Relaxed structures: CuI2

In CuI2, every I atom was replaced by Cl or Br. Each began in the structure of CuI2, and the atoms and the lattice relaxed within its symmetry.

CuI2 (P4/mmm), unstable to distortion according to a learned potential, relaxed in PBE+D3(BJ) (VASP):
{"group": "P4/mmm", "cell": {"a": 5.187, "c": 4.161}, "sites": [["Cu", "1a", 0, 0, 0], ["I", "2f", 0, 0.5, 0]]}

CuCl2 (P4/mmm), unstable to distortion according to a learned potential, relaxed in PBE+D3(BJ) (VASP):
{"group": "P4/mmm", "cell": {"a": 4.494, "c": 3.711}, "sites": [["Cl", "2f", 0, 0.5, 0], ["Cu", "1a", 0, 0, 0]]}

CuBr2 (P4/mmm), unstable to distortion according to a learned potential, relaxed in PBE+D3(BJ) (VASP):
{"group": "P4/mmm", "cell": {"a": 4.797, "c": 3.859}, "sites": [["Br", "2f", 0, 0.5, 0], ["Cu", "1a", 0, 0, 0]]}
